Relaxed structures: InGaN2

In InGaN2, every N atom was replaced by P, As or Sb. Each began in the structure of InGaN2, and the atoms and the lattice relaxed within its symmetry.

InGaN2 (Pmc21), relaxed in r2SCAN (our DFT code):
{"group": "Pmc2_1", "cell": {"a": 3.344, "b": 5.855, "c": 5.452}, "sites": [["Ga", "2a", 0, 0.3393, 0.0017], ["In", "2b", 0.5, 0.1737, 0.5007], ["N", "2a", 0, 0.3573, 0.3583], ["N", "2b", 0.5, 0.1838, 0.8993]]}

InGaP2 (Pmc21), relaxed in r2SCAN (our DFT code):
{"group": "Pmc2_1", "cell": {"a": 3.991, "b": 6.956, "c": 6.594}, "sites": [["Ga", "2a", 0, 0.3385, 0.0021], ["In", "2b", 0.5, 0.171, 0.5042], ["P", "2a", 0, 0.3494, 0.3622], ["P", "2b", 0.5, 0.1803, 0.8915]]}

InGaP2 (Pmc21), relaxed in PBEsol (our DFT code):
{"group": "Pmc2_1", "cell": {"a": 3.978, "b": 6.926, "c": 6.566}, "sites": [["Ga", "2a", 0, 0.3381, 0.0019], ["In", "2b", 0.5, 0.1709, 0.5042], ["P", "2a", 0, 0.349, 0.3624], ["P", "2b", 0.5, 0.1801, 0.8914]]}

InGaP2 (Pmc21), relaxed in LDA (CP2K):
{"group": "Pmc2_1", "cell": {"a": 3.95, "b": 6.88, "c": 6.528}, "sites": [["Ga", "2a", 0, 0.3382, 0.0021], ["In", "2b", 0.5, 0.1706, 0.5043], ["P", "2a", 0, 0.349, 0.3623], ["P", "2b", 0.5, 0.1803, 0.8912]]}

InGaAs2 (Pmc21), relaxed in r2SCAN (our DFT code):
{"group": "Pmc2_1", "cell": {"a": 4.141, "b": 7.206, "c": 6.837}, "sites": [["As", "2a", 0, 0.3481, 0.363], ["As", "2b", 0.5, 0.1796, 0.8908], ["Ga", "2a", 0, 0.3383, 0.002], ["In", "2b", 0.5, 0.1708, 0.5043]]}

InGaAs2 (Pmc21), relaxed in LDA (CP2K):
{"group": "Pmc2_1", "cell": {"a": 4.103, "b": 7.14, "c": 6.779}, "sites": [["As", "2a", 0, 0.3476, 0.3631], ["As", "2b", 0.5, 0.1797, 0.8905], ["Ga", "2a", 0, 0.3382, 0.002], ["In", "2b", 0.5, 0.1701, 0.5044]]}

InGaSb2 (Pmc21), relaxed in r2SCAN (our DFT code):
{"group": "Pmc2_1", "cell": {"a": 4.465, "b": 7.754, "c": 7.371}, "sites": [["Ga", "2a", 0, 0.3377, 0.002], ["In", "2b", 0.5, 0.1701, 0.5044], ["Sb", "2a", 0, 0.346, 0.3645], ["Sb", "2b", 0.5, 0.1784, 0.8891]]}

InGaSb2 (Pmc21), relaxed in PBEsol (our DFT code):
{"group": "Pmc2_1", "cell": {"a": 4.446, "b": 7.719, "c": 7.336}, "sites": [["Ga", "2a", 0, 0.3376, 0.0019], ["In", "2b", 0.5, 0.1699, 0.5045], ["Sb", "2a", 0, 0.3459, 0.3645], ["Sb", "2b", 0.5, 0.1783, 0.8891]]}

InGaSb2 (Pmc21), relaxed in LDA (VASP):
{"group": "Pmc2_1", "cell": {"a": 4.406, "b": 7.648, "c": 7.273}, "sites": [["Ga", "2a", 0, 0.3375, 0.002], ["In", "2b", 0.5, 0.1697, 0.5045], ["Sb", "2a", 0, 0.3458, 0.3646], ["Sb", "2b", 0.5, 0.1783, 0.889]]}
